Relaxed structures: Cs4RbCuO2Te

Shear strain was applied to Cs4RbCuO2Te between [110] and [001]. The strain is the decrease of the right angle between them, in hundredths of a radian. Indices refer to the conventional cell of the ordered crystal (P4/mmm). Only the atoms relaxed in the strained cells.

Cs4RbCuO2Te (P4/mmm), relaxed in HSE06 (our DFT code):
{"group": "P4/mmm", "cell": {"a": 5.986, "c": 9.306}, "sites": [["Cs", "4i", 0, 0.5, 0.2713], ["Cu", "1b", 0, 0, 0.5], ["O", "2g", 0, 0, 0.3067], ["Rb", "1a", 0, 0, 0], ["Te", "1c", 0.5, 0.5, 0]]}

Cs4RbCuO2Te (P4/mmm), relaxed in PBEsol+U (VASP):
{"group": "P4/mmm", "cell": {"a": 5.901, "c": 9.158}, "sites": [["Cs", "4i", 0, 0.5, 0.2715], ["Cu", "1b", 0, 0, 0.5], ["O", "2g", 0, 0, 0.3055], ["Rb", "1a", 0, 0, 0], ["Te", "1c", 0.5, 0.5, 0]]}

Cs4RbCuO2Te (P4/mmm), relaxed in HISS (our DFT code):
{"group": "P4/mmm", "cell": {"a": 5.946, "c": 9.264}, "sites": [["Cs", "4i", 0, 0.5, 0.2711], ["Cu", "1b", 0, 0, 0.5], ["O", "2g", 0, 0, 0.3064], ["Rb", "1a", 0, 0, 0], ["Te", "1c", 0.5, 0.5, 0]]}

Cs4RbCuO2Te (P4/mmm), +1.12% shear strain between [110] and [001], relaxed in HSE06 (our DFT code):
{"group": "C2/m", "cell": {"a": 8.467, "b": 8.467, "c": 9.304, "beta": 90.64}, "sites": [["Cs", "8j", 0.2479, 0.2505, 0.7287], ["Cu", "2c", 0, 0, 0.5], ["O", "4i", 0.0023, 0, 0.3067], ["Rb", "2a", 0, 0, 0], ["Te", "2b", 0, 0.5, 0]]}

Cs4RbCuO2Te (P4/mmm), +1.12% shear strain between [110] and [001], relaxed in PBEsol (our DFT code):
{"group": "C2/m", "cell": {"a": 8.342, "b": 8.341, "c": 9.143, "beta": 90.64}, "sites": [["Cs", "8j", 0.2479, 0.2505, 0.7279], ["Cu", "2c", 0, 0, 0.5], ["O", "4i", 0.0024, 0, 0.3046], ["Rb", "2a", 0, 0, 0], ["Te", "2b", 0, 0.5, 0]]}

Cs4RbCuO2Te (P4/mmm), +1.12% shear strain between [110] and [001], relaxed in r2SCAN (our DFT code):
{"group": "C2/m", "cell": {"a": 8.46, "b": 8.46, "c": 9.247, "beta": 90.64}, "sites": [["Cs", "8j", 0.248, 0.2506, 0.7266], ["Cu", "2c", 0, 0, 0.5], ["O", "4i", 0.002, 0, 0.3064], ["Rb", "2a", 0, 0, 0], ["Te", "2b", 0, 0.5, 0]]}

Cs4RbCuO2Te (P4/mmm), +1.12% shear strain between [110] and [001], relaxed in PBEsol+U (VASP):
{"group": "C2/m", "cell": {"a": 8.346, "b": 8.346, "c": 9.158, "beta": 90.64}, "sites": [["Cs", "8j", 0.2478, 0.2504, 0.7285], ["Cu", "2c", 0, 0, 0.5], ["O", "4i", 0.0027, 0, 0.3056], ["Rb", "2a", 0, 0, 0], ["Te", "2b", 0, 0.5, 0]]}

Cs4RbCuO2Te (P4/mmm), +1.12% shear strain between [110] and [001], relaxed in HISS (our DFT code):
{"group": "C2/m", "cell": {"a": 8.409, "b": 8.409, "c": 9.264, "beta": 90.64}, "sites": [["Cs", "8j", 0.2479, 0.2505, 0.7289], ["Cu", "2c", 0, 0, 0.5], ["O", "4i", 0.0024, 0, 0.3065], ["Rb", "2a", 0, 0, 0], ["Te", "2b", 0, 0.5, 0]]}

Cs4RbCuO2Te (P4/mmm), +2.25% shear strain between [110] and [001], relaxed in HSE06 (our DFT code):
{"group": "C2/m", "cell": {"a": 8.468, "b": 8.467, "c": 9.305, "beta": 91.29}, "sites": [["Cs", "8j", 0.2459, 0.251, 0.7286], ["Cu", "2c", 0, 0, 0.5], ["O", "4i", 0.0046, 0, 0.3068], ["Rb", "2a", 0, 0, 0], ["Te", "2b", 0, 0.5, 0]]}

Cs4RbCuO2Te (P4/mmm), +2.25% shear strain between [110] and [001], relaxed in PBEsol (our DFT code):
{"group": "C2/m", "cell": {"a": 8.342, "b": 8.341, "c": 9.144, "beta": 91.29}, "sites": [["Cs", "8j", 0.2457, 0.251, 0.7279], ["Cu", "2c", 0, 0, 0.5], ["O", "4i", 0.0047, 0, 0.3047], ["Rb", "2a", 0, 0, 0], ["Te", "2b", 0, 0.5, 0]]}

Cs4RbCuO2Te (P4/mmm), +2.25% shear strain between [110] and [001], relaxed in r2SCAN (our DFT code):
{"group": "C2/m", "cell": {"a": 8.461, "b": 8.46, "c": 9.247, "beta": 91.29}, "sites": [["Cs", "8j", 0.246, 0.2512, 0.7265], ["Cu", "2c", 0, 0, 0.5], ["O", "4i", 0.004, 0, 0.3065], ["Rb", "2a", 0, 0, 0], ["Te", "2b", 0, 0.5, 0]]}

Cs4RbCuO2Te (P4/mmm), +2.25% shear strain between [110] and [001], relaxed in PBEsol+U (VASP):
{"group": "C2/m", "cell": {"a": 8.346, "b": 8.346, "c": 9.159, "beta": 91.29}, "sites": [["Cs", "8j", 0.2456, 0.2509, 0.7284], ["Cu", "2c", 0, 0, 0.5], ["O", "4i", 0.0053, 0, 0.3057], ["Rb", "2a", 0, 0, 0], ["Te", "2b", 0, 0.5, 0]]}

Cs4RbCuO2Te (P4/mmm), +2.25% shear strain between [110] and [001], relaxed in HISS (our DFT code):
{"group": "C2/m", "cell": {"a": 8.409, "b": 8.409, "c": 9.265, "beta": 91.29}, "sites": [["Cs", "8j", 0.2458, 0.251, 0.7289], ["Cu", "2c", 0, 0, 0.5], ["O", "4i", 0.0048, 0, 0.3066], ["Rb", "2a", 0, 0, 0], ["Te", "2b", 0, 0.5, 0]]}

Cs4RbCuO2Te (P4/mmm), +3.38% shear strain between [110] and [001], relaxed in HSE06 (our DFT code):
{"group": "C2/m", "cell": {"a": 8.468, "b": 8.467, "c": 9.306, "beta": 91.94}, "sites": [["Cs", "8j", 0.2438, 0.2515, 0.7286], ["Cu", "2c", 0, 0, 0.5], ["O", "4i", 0.0069, 0, 0.307], ["Rb", "2a", 0, 0, 0], ["Te", "2b", 0, 0.5, 0]]}

Cs4RbCuO2Te (P4/mmm), +3.38% shear strain between [110] and [001], relaxed in PBEsol (our DFT code):
{"group": "C2/m", "cell": {"a": 8.343, "b": 8.341, "c": 9.145, "beta": 91.94}, "sites": [["Cs", "8j", 0.2436, 0.2516, 0.7278], ["Cu", "2c", 0, 0, 0.5], ["O", "4i", 0.0072, 0, 0.3049], ["Rb", "2a", 0, 0, 0], ["Te", "2b", 0, 0.5, 0]]}

Cs4RbCuO2Te (P4/mmm), +3.38% shear strain between [110] and [001], relaxed in r2SCAN (our DFT code):
{"group": "C2/m", "cell": {"a": 8.461, "b": 8.46, "c": 9.248, "beta": 91.94}, "sites": [["Cs", "8j", 0.2439, 0.2518, 0.7265], ["Cu", "2c", 0, 0, 0.5], ["O", "4i", 0.0061, 0, 0.3067], ["Rb", "2a", 0, 0, 0], ["Te", "2b", 0, 0.5, 0]]}

Cs4RbCuO2Te (P4/mmm), +3.38% shear strain between [110] and [001], relaxed in PBEsol+U (VASP):
{"group": "C2/m", "cell": {"a": 8.347, "b": 8.346, "c": 9.159, "beta": 91.94}, "sites": [["Cs", "8j", 0.2433, 0.2515, 0.7284], ["Cu", "2c", 0, 0, 0.5], ["O", "4i", 0.0077, 0, 0.3059], ["Rb", "2a", 0, 0, 0], ["Te", "2b", 0, 0.5, 0]]}

Cs4RbCuO2Te (P4/mmm), +3.38% shear strain between [110] and [001], relaxed in HISS (our DFT code):
{"group": "C2/m", "cell": {"a": 8.41, "b": 8.409, "c": 9.265, "beta": 91.94}, "sites": [["Cs", "8j", 0.2437, 0.2516, 0.7288], ["Cu", "2c", 0, 0, 0.5], ["O", "4i", 0.0072, 0, 0.3068], ["Rb", "2a", 0, 0, 0], ["Te", "2b", 0, 0.5, 0]]}
